Relaxed structures: MgAl

A uniaxial stress strained MgAl along [1-100]. Positive strain is tensile. Indices refer to the conventional cell of the ordered crystal (R-3m). On the cubic axes of the simpler crystal in which Al and Mg aren't told apart, [1-100] is of the type <211>. The atoms and the rest of the lattice relaxed, so that the only stress is the imposed one.

MgAl (R-3m), relaxed in PBEsol (VASP):
{"group": "R-3m", "cell": {"a": 3.035, "c": 14.399}, "sites": [["Al", "3b", 0, 0, 0.5], ["Mg", "3a", 0, 0, 0]]}

MgAl (R-3m), -1% uniaxial strain along [1-100], relaxed in PBEsol (VASP):
{"group": "C2/m", "cell": {"a": 5.205, "b": 3.046, "c": 5.111, "beta": 109.8}, "sites": [["Al", "2d", 0, 0.5, 0.5], ["Mg", "2a", 0, 0, 0]]}

MgAl (R-3m), -2% uniaxial strain along [1-100], relaxed in PBEsol (VASP):
{"group": "C2/m", "cell": {"a": 5.152, "b": 3.056, "c": 5.11, "beta": 109.53}, "sites": [["Al", "2d", 0, 0.5, 0.5], ["Mg", "2a", 0, 0, 0]]}

MgAl (R-3m), -3% uniaxial strain along [1-100], relaxed in PBEsol (VASP):
{"group": "C2/m", "cell": {"a": 5.1, "b": 3.063, "c": 5.114, "beta": 109.17}, "sites": [["Al", "2d", 0, 0.5, 0.5], ["Mg", "2a", 0, 0, 0]]}

MgAl (R-3m), -3% uniaxial strain along [1-100], other dimensions held, relaxed in PBEsol (VASP):
{"group": "C2/m", "cell": {"a": 5.1, "b": 3.035, "c": 5.092, "beta": 109.5}, "sites": [["Al", "2d", 0, 0.5, 0.5], ["Mg", "2a", 0, 0, 0]]}
